Relaxed structures: CsRb3Se2

In CsRb3Se2, every Se atom was replaced by S or Te. Each began in the structure of CsRb3Se2, and the atoms and the lattice relaxed within its symmetry.

CsRb3Se2 (P-4m2), relaxed in r2SCAN (VASP):
{"group": "P-4m2", "cell": {"a": 5.771, "c": 8.16}, "sites": [["Cs", "1a", 0, 0, 0], ["Rb", "1b", 0.5, 0.5, 0], ["Rb", "1c", 0.5, 0.5, 0.5], ["Rb", "1d", 0, 0, 0.5], ["Se", "2g", 0, 0.5, 0.2579]]}

CsRb3Se2 (P-4m2), relaxed in PBEsol (VASP):
{"group": "P-4m2", "cell": {"a": 5.694, "c": 8.051}, "sites": [["Cs", "1a", 0, 0, 0], ["Rb", "1b", 0.5, 0.5, 0], ["Rb", "1c", 0.5, 0.5, 0.5], ["Rb", "1d", 0, 0, 0.5], ["Se", "2g", 0, 0.5, 0.2568]]}

CsRb3S2 (P-4m2), relaxed in r2SCAN (VASP):
{"group": "P-4m2", "cell": {"a": 5.573, "c": 7.881}, "sites": [["Cs", "1a", 0, 0, 0], ["Rb", "1b", 0.5, 0.5, 0], ["Rb", "1c", 0.5, 0.5, 0.5], ["Rb", "1d", 0, 0, 0.5], ["S", "2g", 0, 0.5, 0.2579]]}

CsRb3Te2 (P-4m2), relaxed in r2SCAN (VASP):
{"group": "P-4m2", "cell": {"a": 6.131, "c": 8.669}, "sites": [["Cs", "1a", 0, 0, 0], ["Rb", "1b", 0.5, 0.5, 0], ["Rb", "1c", 0.5, 0.5, 0.5], ["Rb", "1d", 0, 0, 0.5], ["Te", "2g", 0, 0.5, 0.2578]]}

CsRb3Te2 (P-4m2), relaxed in PBEsol (VASP):
{"group": "P-4m2", "cell": {"a": 6.038, "c": 8.536}, "sites": [["Cs", "1a", 0, 0, 0], ["Rb", "1b", 0.5, 0.5, 0], ["Rb", "1c", 0.5, 0.5, 0.5], ["Rb", "1d", 0, 0, 0.5], ["Te", "2g", 0, 0.5, 0.2568]]}

CsRb3S2 (P-4m2), held on the lattice of CsRb3Se2, relaxed in r2SCAN (VASP):
{"group": "P-4m2", "cell": {"a": 5.771, "c": 8.16}, "sites": [["Cs", "1a", 0, 0, 0], ["Rb", "1b", 0.5, 0.5, 0], ["Rb", "1c", 0.5, 0.5, 0.5], ["Rb", "1d", 0, 0, 0.5], ["S", "2g", 0, 0.5, 0.2571]]}

CsRb3S2 (P-4m2), held on the lattice of CsRb3Se2, relaxed in PBEsol (VASP):
{"group": "P-4m2", "cell": {"a": 5.694, "c": 8.051}, "sites": [["Cs", "1a", 0, 0, 0], ["Rb", "1b", 0.5, 0.5, 0], ["Rb", "1c", 0.5, 0.5, 0.5], ["Rb", "1d", 0, 0, 0.5], ["S", "2g", 0, 0.5, 0.256]]}
